Relaxed structures: InSbF6

In InSbF6, every F atom was replaced by H or Cl. Each began in the structure of InSbF6, and the atoms and the lattice relaxed within its symmetry.

InSbF6 (C2/m), relaxed in r2SCAN (VASP):
{"group": "C2/m", "cell": {"a": 9.962, "b": 6.039, "c": 5.746, "beta": 125.01}, "sites": [["F", "4i", 0.2439, 0, 0.1315], ["F", "8j", 0.0557, 0.2446, 0.2994], ["In", "2a", 0, 0, 0], ["Sb", "2d", 0, 0.5, 0.5]]}

InSbH6 (Fm-3m), relaxed in r2SCAN (VASP):
{"group": "Fm-3m", "cell": {"a": 7.844}, "sites": [["H", "24e", 0, 0, 0.2538], ["In", "4a", 0, 0, 0], ["Sb", "4b", 0, 0, 0.5]]}

InSbH6 (Fm-3m), relaxed in PBEsol (VASP):
{"group": "Fm-3m", "cell": {"a": 7.839}, "sites": [["H", "24e", 0, 0, 0.2527], ["In", "4a", 0, 0, 0], ["Sb", "4b", 0, 0, 0.5]]}

InSbCl6 (C2/m), unstable to distortion according to a learned potential, relaxed in PBEsol (VASP):
{"group": "C2/m", "cell": {"a": 11.681, "b": 7.21, "c": 6.706, "beta": 124.68}, "sites": [["Cl", "4i", 0.2437, 0, 0.0914], ["Cl", "8j", 0.0778, 0.2459, 0.3201], ["In", "2a", 0, 0, 0], ["Sb", "2d", 0, 0.5, 0.5]]}
